Rb2NaNbSe4 (I-42m)

Rb2NaNbSe4 was modelled from K2NaNbSe4 (I-42m) by replacing K by Rb.

How was it computed?
PBEsol: plane-wave DFT (our DFT code), gave the structure
HSE06: hybrid DFT (our DFT code), relaxed for itself
SevenNet-0: machine-learned potential, relaxed for itself
r2SCAN: meta-GGA DFT (GPAW), relaxed for itself

Computing times, on virtual CPUs of a shared AMD EPYC server
Method | k-points | One run
PBEsol (our DFT code) | 5×5×5 | 38 s on 1 CPU
r2SCAN (GPAW) | 5×5×5 | not given
MS1 (VASP) | 5×5×5 | not given
HISS (our DFT code) | 3×3×3 | 1.7 min on 1 CPU
HSE06 (our DFT code) | 3×3×3 | 79 s on 1 CPU
HSE06 (VASP) | 3×3×3 | not given
SevenNet-0 | n/a | under 1 s on 1 CPU
PBEsol+DMFT (w2dynamics) | 6×6×6 | not given
One run is the wall time to compute the 8-atom cell from scratch, at fixed geometry with those k-points, plus any analysis of its bands, orbitals and charges, which differs between methods. Semilocal runs correct the energies, forces and stresses of HISS (our DFT code), HSE06 (our DFT code) and HSE06 (VASP) for a coarse k-mesh, and a single run's time leaves them out. DMFT's k-points and times are for primitive cells, which can have fewer atoms, and one run covers its bands and all the iterations of its loop.

The HSE06 k-mesh is coarse, which can put its gap about 0.05 eV off.

Where are the atoms?
The crystal is tetragonal, I-42m (No. 121), with a = 8.252 Å, c = 7.287 Å. Its sites are Na 2a (0, 0, 0); Rb 4c (0, 1/2, 0); Se 8i (0.333, 0.333, 0.196); Nb 2b (0, 0, 1/2).

What does the calculation predict?
Property | PBEsol | HSE06 | SevenNet-0 | r2SCAN
Band gap (eV) | 1.59 | 2.51 | n/a | 1.97
Formation energy (eV/atom) | −1.016 | −1.178 | −1.075 | −1.277
Volume per atom (Å³) | 31.01 | 32.97 | 33.58 | 32.26
Mean static permittivity | 8.9 | n/a | n/a | n/a
Bulk modulus (GPa) | 17 | n/a | 14 | n/a
Harmonic-mean electron mass (m_e) | 0.783 | 0.816 | n/a | n/a
Harmonic-mean hole mass (m_e) | 0.92 | 1.04 | n/a | n/a
Long-wavelength refractive index | 2.21 | n/a | n/a | n/a
Shear modulus (GPa) | 5 | n/a | 4 | n/a
Highest TO phonon at Γ (cm⁻¹) | 307 | n/a | 291 | 309

In PBEsol the gap is direct; the valence edge is mainly Se p; the conduction edge is mainly Nb d. Dynamical mean-field theory (PBEsol+DMFT in w2dynamics; U = 3 eV and J = 0.48 eV on Nb d; a static U of 3 eV on Se p) describes the paramagnet at 600 K. Such results depend on U and J, and a gap is typically 0.6 eV off. The paramagnet is an insulator, whose states are 1% Nb d just below the gap and 63% just above. It has a gap of about 1.9 eV and no large unscreened d moment.

What is known of its stability?
At 0 K, PBEsol finds no imaginary vibration at the zone centre, though SevenNet-0 finds a vibration that is very soft or unstable.